Relaxed structures: Al4As3Sb

In Al4As3Sb, one Sb atom in 4 was replaced by S, Ge or Sn. All runs used one cell of 32 atoms, in which the atoms and the lattice relaxed.

S substituting for Sb in Al4As3Sb (I212121), 1 in 4, spin-polarized, relaxed in r2SCAN:
32
Lattice="-5.7698 5.787 0 5.769 5.7862 0 2.8845 2.8931 -11.4215" pbc="T T T"
Al 4.328 5.641 -11.415
Al 7.21 8.825 -11.415
Sb 2.823 7.23 -9.997
As -0.016 10.072 -9.969
As 5.784 10.181 -9.969
Sb 2.945 13.022 -9.997
Al 4.384 8.749 -8.526
Al 1.384 11.503 -8.526
Al 1.365 5.743 -8.413
Al -1.366 8.724 -8.413
As 5.769 7.233 -7.124
As 2.884 10.126 -7.142
As 2.884 4.34 -7.036
As 0 7.233 -7.013
Al 1.432 2.854 -5.673
Al -1.499 5.775 -5.709
Al 4.337 5.825 -5.673
Al 1.498 8.691 -5.709
As -0.064 4.325 -4.323
As -2.889 7.196 -4.265
As 2.889 7.27 -4.265
As 0.063 10.141 -4.323
Al 1.353 5.822 -2.977
Al -1.354 8.644 -2.977
Al -1.43 2.891 -2.861
Al 1.429 11.575 -2.861
As 0 1.447 -1.473
S -2.885 4.34 -1.495
Sb 2.884 4.34 -1.476
As 0 7.233 -1.503
Al -1.525 5.874 -0.114
Al 1.524 8.592 -0.114

S substituting for Sb in Al4As3Sb (I212121), 1 in 4, spin-polarized, relaxed in PBEsol:
32
Lattice="-5.7652 5.7784 0 5.7669 5.7801 0 2.8835 2.8901 -11.3932" pbc="T T T"
Al 4.329 5.633 -11.386
Al 7.205 8.817 -11.386
Sb 2.825 7.214 -9.966
Sb 2.944 13.014 -9.966
As -0.014 10.048 -9.949
As 5.783 10.18 -9.949
Al 4.388 8.742 -8.513
Al 1.381 11.486 -8.513
Al 1.364 5.734 -8.383
Al -1.362 8.715 -8.383
As 5.767 7.225 -7.114
As 2.884 10.114 -7.135
As 2.884 4.335 -7.009
As 0.001 7.224 -6.987
Al 1.431 2.843 -5.657
Al -1.505 5.767 -5.698
Al 4.336 5.826 -5.657
Al 1.507 8.681 -5.698
As -0.065 4.321 -4.322
As 0.067 10.127 -4.322
As -2.888 7.182 -4.245
As 2.89 7.266 -4.245
Al 1.35 5.813 -2.974
Al -1.348 8.635 -2.974
Al -1.426 2.9 -2.853
Al 1.428 11.548 -2.853
As 0 1.445 -1.47
S -2.882 4.334 -1.487
Sb 2.884 4.335 -1.474
As 0.001 7.224 -1.498
Al -1.517 5.854 -0.113
Al 1.52 8.594 -0.113

Ge substituting for Sb in Al4As3Sb (I212121), 1 in 4, relaxed in r2SCAN:
32
Lattice="-5.7372 5.7531 0 5.7711 5.7869 0 2.8856 2.8935 -11.6185" pbc="T T T"
Sb 2.877 7.232 -10.137
As 0.035 10.082 -10.112
As 5.778 10.13 -10.112
Sb 2.936 12.98 -10.137
Al 1.377 5.73 -8.601
Al -1.335 8.695 -8.601
Al 4.418 8.716 -8.616
Al 1.396 11.496 -8.616
As 2.89 4.336 -7.215
As 0.021 7.213 -7.169
As 5.775 7.229 -7.179
As 2.907 10.106 -7.236
Al 1.476 2.88 -5.794
Al -1.463 5.77 -5.806
Al 4.304 5.792 -5.794
Al 1.505 8.655 -5.806
As -0.013 4.318 -4.43
As -2.854 7.199 -4.36
As 2.897 7.226 -4.36
As 0.056 10.107 -4.43
Al 1.353 5.817 -3.02
Al -1.31 8.608 -3.02
Al 4.325 8.705 -2.96
Al 1.488 11.507 -2.96
As 0.004 1.443 -1.518
Ge -2.864 4.319 -1.473
Sb 2.89 4.336 -1.502
As 0.021 7.213 -1.499
Al -1.512 5.836 -0.093
Al 1.554 8.589 -0.093
Al 1.442 2.741 -0.006
Al 4.338 5.931 -0.006

Ge substituting for Sb in Al4As3Sb (I212121), 1 in 4, relaxed in PBEsol:
32
Lattice="-5.7292 5.7429 0 5.7662 5.7798 0 2.8831 2.8899 -11.5996" pbc="T T T"
Sb 2.877 7.223 -10.123
As 0.04 10.069 -10.095
As 5.772 10.114 -10.095
Sb 2.936 12.96 -10.123
Al 1.374 5.723 -8.59
Al -1.328 8.68 -8.59
Al 4.417 8.7 -8.601
Al 1.395 11.483 -8.601
As 2.888 4.33 -7.211
As 0.023 7.202 -7.154
As 5.771 7.22 -7.161
As 2.906 10.092 -7.228
Al 1.48 2.878 -5.786
Al -1.464 5.762 -5.796
Al 4.295 5.783 -5.786
Al 1.51 8.641 -5.796
As -0.014 4.308 -4.426
As 0.06 10.095 -4.426
As -2.848 7.192 -4.345
As 2.894 7.212 -4.345
Al 1.348 5.803 -3.015
Al -1.302 8.6 -3.015
Al 4.323 8.693 -2.955
Al 1.49 11.49 -2.955
As 0.005 1.44 -1.521
Ge -2.86 4.312 -1.468
Sb 2.888 4.33 -1.497
As 0.023 7.202 -1.492
Al -1.509 5.832 -0.091
Al 1.555 8.572 -0.091
Al 1.441 2.734 -0.008
Al 4.335 5.927 -0.008

Sn substituting for Sb in Al4As3Sb (I212121), 1 in 4, spin-polarized, relaxed in r2SCAN:
32
Lattice="-5.7587 5.7826 0 5.7822 5.806 0 2.8911 2.903 -11.7011" pbc="T T T"
Al 1.434 8.868 -11.672
Al 4.377 11.424 -11.672
Sb 2.898 7.262 -10.187
Sb 2.914 13.03 -10.187
As 5.798 10.116 -10.148
As 0.013 10.176 -10.148
Al 1.37 5.758 -8.673
Al -1.341 8.728 -8.673
Al 4.433 8.723 -8.637
Al 1.378 11.568 -8.637
As 2.894 4.352 -7.311
As 2.906 10.146 -7.286
As 0.015 7.243 -7.231
As 5.785 7.255 -7.185
Al 1.499 2.917 -5.862
Al -1.47 5.798 -5.86
Al 4.289 5.786 -5.862
Al 1.499 8.688 -5.86
As 0.005 4.344 -4.492
As 0.024 10.141 -4.492
As 2.883 7.22 -4.427
As -2.853 7.266 -4.427
Al 4.394 8.655 -3.087
Al 1.418 11.636 -3.087
Al 1.355 5.827 -3.038
Al -1.326 8.659 -3.038
As 0.003 1.449 -1.525
Sn -2.876 4.34 -1.471
Sb 2.894 4.352 -1.514
As 0.015 7.243 -1.524
Al 1.444 2.768 -0.004
Al 4.344 5.935 -0.004

Sn substituting for Sb in Al4As3Sb (I212121), 1 in 4, spin-polarized, relaxed in PBEsol:
32
Lattice="-5.7487 5.7743 0 5.7729 5.7984 0 2.8865 2.8992 -11.6829" pbc="T T T"
Al 1.429 8.863 -11.655
Al 4.374 11.401 -11.655
Sb 2.892 7.256 -10.176
Sb 2.912 13.008 -10.176
As 5.791 10.097 -10.131
As 0.012 10.167 -10.131
Al 1.365 5.754 -8.662
Al -1.335 8.712 -8.662
Al 4.43 8.706 -8.62
Al 1.374 11.559 -8.62
As 2.889 4.346 -7.31
As 2.902 10.132 -7.282
As 0.015 7.233 -7.214
As 5.776 7.245 -7.161
Al 1.503 2.917 -5.853
Al -1.473 5.79 -5.85
Al 4.276 5.775 -5.853
Al 1.503 8.676 -5.85
As 0.003 4.337 -4.489
As 0.027 10.129 -4.489
As 2.876 7.207 -4.413
As -2.846 7.259 -4.413
Al 4.386 8.646 -3.08
Al 1.417 11.619 -3.08
Al 1.347 5.815 -3.033
Al -1.317 8.651 -3.033
As 0.003 1.447 -1.527
Sn -2.871 4.334 -1.465
Sb 2.89 4.346 -1.511
As 0.015 7.233 -1.52
Al 1.439 2.762 -0.006
Al 4.34 5.929 -0.006
